ZnCuP (P-62m)

ZnCuP was derived from MgCuP (P-62m) by replacing Mg by Zn.

How was it computed?
Our DFT code relaxed the cell in r2SCAN, with our DFT code's soft PAW datasets, plane waves to 500 eV, Gaussian smearing of 0.1 eV. A copy was also relaxed with the hybrid HSE06 (our DFT code), PBEsol (our DFT code) and the machine-learned potential PET-OMAD-S.

Computing times, on virtual CPUs of a shared Intel Xeon server
Method | k-points | One run
r2SCAN (our DFT code) | 6×6×8 | 3.4 min on 1 CPU
r2SCAN (VASP) | 6×6×8 | not given
PBEsol (our DFT code) | 6×6×8 | 1.8 min on 1 CPU
r2SCAN+rVV10 (VASP) | 6×6×8 | not given
TM (VASP) | 6×6×8 | not given
HSE06 (our DFT code) | 6×6×8 | 2.8 min on 8 CPUs
PET-OMAD-S | n/a | under 1 s on 1 CPU
One run is the wall time to compute the 9-atom cell from scratch, at fixed geometry with those k-points, plus any analysis of its bands, orbitals and charges, which differs between methods.

A machine-learned potential finds that this structure, once disturbed, distorts and gains at least 27 meV per atom. The formation energy's elemental references include orthorhombic P. HSE06 tends to make a metal's bands too wide and its moments too large, so a GGA is often nearer to measurement. The density of states is a broadened average over interpolated bands, and can be 20% or more from the value at the Fermi level itself. A review of the runs doubts the formation energy from TM (VASP), as the result may owe much to the strain of another method's geometry.

Where are the atoms?
The crystal is hexagonal (P-62m). Its primitive cell in POSCAR format:
ZnCuP
1.0
6.2745 0 0
-3.1372 5.4338 0
0 0 3.6831
Zn P Cu
3 3 3
Direct
0.3951 0 0
0.6049 0.6049 0
0 0.3951 0
0 0 0
0.3333 0.6667 0.5
0.6667 0.3333 0.5
0.7384 0 0.5
0.2616 0.2616 0.5
0 0.7384 0.5

What is known of its stability?
At 0 K, PET-OMAD-S finds it unstable against strain.

What does the calculation predict?
Formation energy (eV/atom): r2SCAN gives −0.009, HSE06 gives −0.052, PBEsol gives −0.015, PET-OMAD-S gives −0.017
Volume per atom (Å³): r2SCAN gives 13.95, HSE06 gives 14.24, PBEsol gives 13.62, PET-OMAD-S gives 13.56
Density of states at E_F (states/eV per atom): r2SCAN gives 0.27, HSE06 gives 0.20, PBEsol gives 0.30
Highest phonon at Γ (cm⁻¹): PBEsol gives 316, PET-OMAD-S gives 349

It has no band gap in r2SCAN. It has none in HSE06 either.